Relaxed structures: Nb2CP

In Nb2CP, one Nb atom in 16 was replaced by Sc, Mo or Ta. All runs used one cell of 32 atoms, in which the atoms and the lattice relaxed.

Nb2CP (P63/mmc), relaxed in r2SCAN (VASP):
{"group": "P6_3/mmc", "cell": {"a": 3.307, "c": 11.524}, "sites": [["C", "2a", 0, 0, 0], ["Nb", "4f", "1/3", "2/3", 0.0997], ["P", "2d", "1/3", "2/3", 0.75]]}

Sc substituting for Nb in Nb2CP (P63/mmc), 1 in 16, relaxed in r2SCAN (VASP):
{"group": "P3m1", "cell": {"a": 6.618, "c": 11.559}, "sites": [["C", "1b", "1/3", "2/3", 0.5001], ["C", "1b", "1/3", "2/3", 0.9991], ["C", "3d", 0.3316, 0.1658, 0.9997], ["C", "3d", 0.3322, 0.1661, 0.5013], ["Nb", "1a", 0, 0, 0.1003], ["Nb", "1c", "2/3", "1/3", 0.602], ["Nb", "1c", "2/3", "1/3", 0.9009], ["Nb", "3d", 0.0007, 0.5004, 0.0991], ["Nb", "3d", 0.166, 0.3321, 0.6012], ["Nb", "3d", 0.1667, 0.3333, 0.8999], ["Nb", "3d", 0.5013, 0.0025, 0.402], ["P", "1a", 0, 0, 0.7498], ["P", "1c", "2/3", "1/3", 0.2498], ["P", "3d", 0.1692, 0.3383, 0.2476], ["P", "3d", 0.5002, 0.0004, 0.7504], ["Sc", "1a", 0, 0, 0.3944]]}

Sc substituting for Nb in Nb2CP (P63/mmc), 1 in 16, relaxed in PBEsol (VASP):
{"group": "P3m1", "cell": {"a": 6.542, "c": 11.538}, "sites": [["C", "1b", "1/3", "2/3", 0.5001], ["C", "1b", "1/3", "2/3", 0.9993], ["C", "3d", 0.332, 0.166, 0.9997], ["C", "3d", 0.3327, 0.1663, 0.5011], ["Nb", "1a", 0, 0, 0.1003], ["Nb", "1c", "2/3", "1/3", 0.6019], ["Nb", "1c", "2/3", "1/3", 0.9005], ["Nb", "3d", 0.0004, 0.5002, 0.0993], ["Nb", "3d", 0.1662, 0.3325, 0.601], ["Nb", "3d", 0.1666, 0.3332, 0.8999], ["Nb", "3d", 0.5009, 0.0018, 0.4015], ["P", "1a", 0, 0, 0.7498], ["P", "1c", "2/3", "1/3", 0.2498], ["P", "3d", 0.1686, 0.3372, 0.248], ["P", "3d", 0.5001, 0.0002, 0.7504], ["Sc", "1a", 0, 0, 0.3953]]}

Mo substituting for Nb in Nb2CP (P63/mmc), 1 in 16, relaxed in r2SCAN (VASP):
{"group": "P3m1", "cell": {"a": 6.599, "c": 11.518}, "sites": [["C", "1b", "1/3", "2/3", 0], ["C", "1b", "1/3", "2/3", 0.4991], ["C", "3d", 0.3339, 0.167, 0.4989], ["C", "3d", 0.3344, 0.1672, 0.0003], ["Mo", "1a", 0, 0, 0.4051], ["Nb", "1a", 0, 0, 0.0994], ["Nb", "1c", "2/3", "1/3", 0.5994], ["Nb", "1c", "2/3", "1/3", 0.9004], ["Nb", "3d", 0.0001, 0.5, 0.1006], ["Nb", "3d", 0.0001, 0.5, 0.3997], ["Nb", "3d", 0.1659, 0.3318, 0.5983], ["Nb", "3d", 0.1665, 0.3331, 0.9002], ["P", "1a", 0, 0, 0.7496], ["P", "1c", "2/3", "1/3", 0.2503], ["P", "3d", 0, 0.5, 0.7495], ["P", "3d", 0.1645, 0.3289, 0.2512]]}

Mo substituting for Nb in Nb2CP (P63/mmc), 1 in 16, relaxed in PBEsol (VASP):
{"group": "P3m1", "cell": {"a": 6.517, "c": 11.525}, "sites": [["C", "1b", "1/3", "2/3", 0.0001], ["C", "1b", "1/3", "2/3", 0.4991], ["C", "3d", "1/3", "1/6", 0.4989], ["C", "3d", 0.3344, 0.1672, 0.0003], ["Mo", "1a", 0, 0, 0.4051], ["Nb", "1a", 0, 0, 0.0988], ["Nb", "1c", "2/3", "1/3", 0.5993], ["Nb", "1c", "2/3", "1/3", 0.9001], ["Nb", "3d", 0, 0.5, 0.1007], ["Nb", "3d", 0.0003, 0.5001, 0.3997], ["Nb", "3d", 0.1662, 0.3324, 0.5989], ["Nb", "3d", 0.1666, 0.3333, 0.8999], ["P", "1a", 0, 0, 0.7497], ["P", "1c", "2/3", "1/3", 0.2504], ["P", "3d", 0.1641, 0.3281, 0.2512], ["P", "3d", 0.5001, 0.0002, 0.7495]]}

Ta substituting for Nb in Nb2CP (P63/mmc), 1 in 16, relaxed in r2SCAN (VASP):
{"group": "P3m1", "cell": {"a": 6.612, "c": 11.518}, "sites": [["C", "1b", "1/3", "2/3", 0.0003], ["C", "1b", "1/3", "2/3", 0.5003], ["C", "3d", 0.3305, 0.1652, 0.4992], ["C", "3d", 0.3332, 0.1666, 0], ["Nb", "1a", 0, 0, 0.0998], ["Nb", "1c", "2/3", "1/3", 0.5988], ["Nb", "1c", "2/3", "1/3", 0.9002], ["Nb", "3d", 0.0005, 0.5003, 0.4004], ["Nb", "3d", 0.1666, 0.3332, 0.9004], ["Nb", "3d", 0.1671, 0.3341, 0.6001], ["Nb", "3d", 0.5003, 0.0006, 0.0997], ["P", "1a", 0, 0, 0.7501], ["P", "1c", "2/3", "1/3", 0.2501], ["P", "3d", 0.1666, 0.3332, 0.2504], ["P", "3d", 0.5002, 0.0004, 0.75], ["Ta", "1a", 0, 0, 0.4001]]}
